Relaxed structures: Ir3B2

One point defect at a time was put into Ir3B2: B vacancy; Ir-on-B antisite; He interstitial. The perfect cell has 30 atoms. Its lattice was held, and the atoms relaxed.

A neutral B vacancy in Ir3B2 (Fdd2), 30-atom cell, relaxed in r2SCAN:
29
Lattice="-5.0535 0 5.832 -5.0535 0 -5.832 5.0535 -6.045 0" pbc="T T T"
Ir -0.085 -4.006 -3.887
Ir -5.024 -1.969 -3.808
B -1.643 -5.123 -2.918
Ir -2.553 -3.035 -2.919
B -3.4 -0.984 -2.898
Ir 0.006 -6.038 -1.898
B 0.827 -4.044 -1.922
Ir -2.602 -5.079 -0.978
B 3.38 -5.073 -0.97
B -8.391 -1.015 -0.999
Ir -2.457 -1.02 -0.944
B -4.21 -3.943 -0.035
Ir -4.97 -1.95 -0.01
B -0.82 -2.016 0.049
Ir -0.067 -3.989 0.053
B -1.665 -5.087 0.963
Ir 2.456 -5.05 1
Ir -2.537 -3.052 0.953
Ir -7.507 -1.025 0.971
B -3.383 -0.979 1.018
B -5.887 -2.046 1.928
Ir 0.007 -6.018 1.963
B 0.825 -3.95 1.992
Ir -2.593 -5.065 2.921
Ir -2.388 -1.073 2.916
Ir -0.115 -3.96 3.924
Ir -4.97 -2.023 3.907
Ir -2.54 -3.057 4.806
Ir -0.002 -6.025 5.801

A neutral B vacancy in Ir3B2 (Fdd2), 30-atom cell, relaxed in PBEsol:
29
Lattice="-5.0178 0 5.825 -5.0178 0 -5.825 5.0178 -6.0173 0" pbc="T T T"
Ir -0.075 -3.997 -3.888
Ir -4.997 -1.962 -3.805
B -1.634 -5.093 -2.912
Ir -2.528 -3.018 -2.909
B -3.372 -0.98 -2.895
B 0.82 -4.031 -1.92
Ir -5.016 -0.009 -1.892
Ir -2.579 -5.043 -0.976
B 3.354 -5.045 -0.967
B -8.34 -1.005 -0.99
Ir -2.45 -1.017 -0.947
Ir -0.058 -3.98 0.044
B -4.185 -3.926 -0.036
Ir -4.956 -1.941 -0.027
B -0.812 -2.006 0.05
B -1.652 -5.062 0.966
Ir 2.447 -5.022 0.994
Ir -2.517 -3.031 0.959
Ir -7.466 -1.02 0.969
B -3.361 -0.98 1.015
B -5.841 -2.036 1.923
Ir 0.014 -5.998 1.97
B 0.822 -3.937 1.985
Ir -2.569 -5.031 2.914
Ir -2.381 -1.068 2.919
Ir -0.106 -3.946 3.907
Ir -4.941 -2.015 3.897
Ir -2.509 -3.031 4.811
Ir -0.002 -6 5.804

A neutral Ir-on-B antisite in Ir3B2 (Fdd2), 30-atom cell, relaxed in r2SCAN:
30
Lattice="-5.0535 0 5.832 -5.0535 0 -5.832 5.0535 -6.045 0" pbc="T T T"
Ir -4.72 -2.072 -4.129
Ir -0.02 -4.028 -3.892
Ir -2.441 -2.988 -2.86
B -1.605 -5.064 -2.842
B -3.336 -0.974 -2.83
Ir -5.014 -0.065 -2.005
B 0.828 -3.982 -1.943
Ir -2.519 -5.018 -0.875
Ir -2.463 -0.938 -0.91
B -8.405 -0.964 -0.807
Ir -0.183 -4.026 -0.094
Ir -5.033 -2.162 -0.102
B -0.899 -2.035 -0.038
Ir -10.069 -0.007 -0.007
B -4.108 -4.008 0.051
B -3.503 -0.934 0.872
Ir 2.585 -5.07 1.077
B -1.733 -4.937 1.123
Ir -2.533 -2.862 1.087
Ir -7.469 -0.907 1.117
Ir -0.041 -6.044 1.787
B 0.933 -4.045 1.755
B -5.882 -2.08 1.859
Ir -2.859 -0.757 2.985
Ir -2.53 -4.93 3.117
Ir -1.235 -2.373 3.478
Ir 0.242 -4.317 3.815
Ir -5.029 -2.022 3.866
B -1.557 -4.974 4.954
Ir -2.787 -3.069 5.263

A neutral Ir-on-B antisite in Ir3B2 (Fdd2), 30-atom cell, relaxed in PBEsol:
30
Lattice="-5.0178 0 5.825 -5.0178 0 -5.825 5.0178 -6.0173 0" pbc="T T T"
Ir -4.694 -2.067 -4.113
Ir -0.003 -4.016 -3.886
Ir -2.425 -2.981 -2.86
B -1.582 -5.042 -2.842
B -3.308 -0.972 -2.83
Ir -4.976 -0.072 -1.984
B 0.819 -3.967 -1.934
Ir -2.489 -4.994 -0.885
Ir -2.442 -0.932 -0.918
B -8.341 -0.967 -0.822
Ir -0.177 -4.014 -0.085
Ir -5.009 -2.148 -0.11
B -4.072 -3.99 0.048
B -0.887 -2.024 -0.033
Ir -9.987 -0.008 0.006
B -3.489 -0.918 0.857
Ir 2.58 -5.048 1.068
B -1.736 -4.902 1.121
Ir -2.516 -2.839 1.091
Ir -7.427 -0.906 1.1
B 0.925 -4.039 1.766
Ir -5.081 -0.005 1.791
B -5.836 -2.074 1.856
Ir -2.854 -0.744 2.963
Ir -2.511 -4.906 3.108
Ir -1.243 -2.358 3.48
Ir 0.243 -4.305 3.81
Ir -4.996 -2.008 3.866
B -1.533 -4.93 4.951
Ir -2.766 -3.059 5.273

A neutral He interstitial in Ir3B2 (Fdd2), 30-atom cell, relaxed in r2SCAN:
31
Lattice="-5.0535 0 5.832 -5.0535 0 -5.832 5.0535 -6.045 0" pbc="T T T"
Ir -0.043 -4.022 -3.848
Ir -4.94 -1.968 -3.846
B -1.647 -5.103 -2.96
Ir -2.497 -3.042 -2.941
B -3.37 -1.024 -2.895
Ir -0.033 -6.03 -1.919
B 0.876 -4.015 -1.916
B -5.892 -2.004 -1.873
Ir -5.011 -3.983 -1.834
Ir -2.564 -5.078 -1.003
Ir -2.424 -0.993 -0.979
B -4.181 -4.021 0.05
B -0.816 -2.04 0.01
Ir -10.088 -0.002 0
Ir -0.054 -4.004 0.05
Ir -5.012 -2 0.077
Ir -2.587 -2.97 0.826
B -1.662 -5.137 0.907
Ir -7.496 -1.042 0.94
B -3.416 -0.928 0.933
Ir 2.472 -5.045 0.955
Ir -0.033 -5.976 2.007
B 0.876 -3.98 1.972
B -5.902 -2.038 1.989
He -1.526 -3.484 2.505
Ir -2.669 -5.174 2.885
Ir -2.466 -1.013 2.886
Ir -4.961 -2.031 3.913
B -1.627 -5.078 4.804
Ir -2.505 -3.07 4.843
B -3.368 -0.984 4.831

A neutral He interstitial in Ir3B2 (Fdd2), 30-atom cell, relaxed in PBEsol:
31
Lattice="-5.0178 0 5.825 -5.0178 0 -5.825 5.0178 -6.0173 0" pbc="T T T"
Ir -4.915 -1.955 -3.852
Ir -0.038 -4.009 -3.848
B -1.636 -5.078 -2.953
Ir -2.476 -3.028 -2.926
B -3.349 -1.023 -2.89
Ir -0.03 -6.007 -1.909
B 0.869 -4 -1.913
B -5.853 -1.997 -1.877
Ir -4.973 -3.972 -1.844
Ir -2.54 -5.047 -1.003
Ir -2.419 -0.994 -0.978
B -4.153 -4.004 0.048
Ir -0.046 -3.993 0.045
B -0.812 -2.029 0.008
Ir -10.016 0 0.004
Ir -4.982 -1.991 0.067
Ir -2.564 -2.959 0.842
B -1.657 -5.103 0.914
Ir 2.464 -5.015 0.95
Ir -7.451 -1.039 0.94
B -3.396 -0.921 0.935
Ir -0.031 -5.953 2.013
B 0.872 -3.962 1.969
B -5.858 -2.024 1.986
He -1.503 -3.467 2.495
Ir -2.643 -5.145 2.881
Ir -2.457 -1.011 2.878
Ir -4.932 -2.021 3.904
B -1.618 -5.055 4.801
Ir -2.487 -3.051 4.844
B -3.34 -0.983 4.827
